Monoclinic CsLiCdSe2 from first principles

CsLiCdSe2 was built from CsLiHgSe2 (I-4m2) by replacing Hg by Cd, then rearranging the Li and Cd atoms into a pattern of space group Cm.

How was it computed?
VASP relaxed the cell in HSE06, with PBE PAW potentials (Li_sv, Se, Cd, Cs_sv), a 520 eV cutoff, Gaussian smearing of 0.02 eV, 25% exact exchange screened at 0.2 1/Å, and energies, forces and stresses corrected to twice the k-points along each axis by r2SCAN's change. A copy was also relaxed with r2SCAN (VASP).

Computing times, on virtual CPUs of a shared Intel Xeon server
Method | k-points | One run
HSE06 (VASP) | 2×2×2 | 8.2 min on 16 CPUs
r2SCAN (VASP) | 3×3×3 | 8.6 min on 4 CPUs
M05-2X (VASP) | 2×2×2 | 6.7 min on 16 CPUs
One run is the wall time to compute the 20-atom cell from scratch, at fixed geometry with those k-points, plus any analysis of its bands, orbitals and charges, which differs between methods. Semilocal runs correct the energies, forces and stresses of HSE06 (VASP) for a coarse k-mesh, and a single run's time leaves them out.

The HSE06 k-mesh is coarse, which can put its gap about 0.05 eV off.

What does the calculation predict?
Method | Band gap (eV) | Formation energy (eV/atom) | Volume per atom (Å³)
HSE06 | 2.64 | −1.166 | 29.32
r2SCAN | 2.18 | −1.233 | 29.07

In HSE06 the gap is direct in this ordered cell; the valence edge is mainly Se p; the conduction edge is mainly Se s, Cd s and Se p. M05-2X typically makes a semiconductor's gap 2.1 eV too wide. The hybrid M05-2X in the program VASP disagrees on the band gap, giving 5.06 eV. LDA in the program GPAW disagrees on the band gap, giving 1.45 eV.

What is known of its stability?
At 0 K, the machine-learned potential PET-MAD-S 1.6 finds no imaginary vibration at the zone centre. In HSE06 another ordering, of space group C2, lies 19 meV/atom lower.

Where are the atoms?
Monoclinic, Cm (No. 8), with a = 12.539 Å, b = 12.537 Å, c = 8.094 Å, β = 112.8°
Li 4b (0.2530, 0.3834, 0.480), 4b (0.4879, 0.3833, 0.483)
Cd 4b (0.0113, 0.3663, 0.513), 4b (0.2453, 0.1332, 0.518)
Se 4b (0.4246, 0.2573, 0.698), 2a (0.1679, 0, 0.701), 2a (0.6808, 0, 0.694), 2a (0.8241, 0, 0.293), 4b (0.0738, 0.2494, 0.294), 2a (0.3274, 0, 0.313)
Cs 4b (0.2529, 0.2563, 0.011), 2a (0.9952, 0, 0.002), 2a (0.5071, 0, 0.004)